Relaxed structures: K2HgO2

In K2HgO2, every K atom was replaced by Ag or Cs. Each began in the structure of K2HgO2, and the atoms and the lattice relaxed within its symmetry.

K2HgO2 (I4/mmm), relaxed in PBE (VASP):
{"group": "I4/mmm", "cell": {"a": 3.997, "c": 14.145}, "sites": [["Hg", "2a", 0, 0, 0], ["K", "4e", 0, 0, 0.3309], ["O", "4e", 0, 0, 0.1416]]}

Cs2HgO2 (I4/mmm), relaxed in PBE (VASP):
{"group": "I4/mmm", "cell": {"a": 4.542, "c": 14.615}, "sites": [["Cs", "4e", 0, 0, 0.3363], ["Hg", "2a", 0, 0, 0], ["O", "4e", 0, 0, 0.137]]}

Ag2HgO2 (I4/mmm), held on the lattice of K2HgO2, relaxed in PBE (VASP):
{"group": "I4/mmm", "cell": {"a": 3.997, "c": 14.145}, "sites": [["Ag", "4e", 0, 0, 0.3098], ["Hg", "2a", 0, 0, 0], ["O", "4e", 0, 0, 0.1447]]}
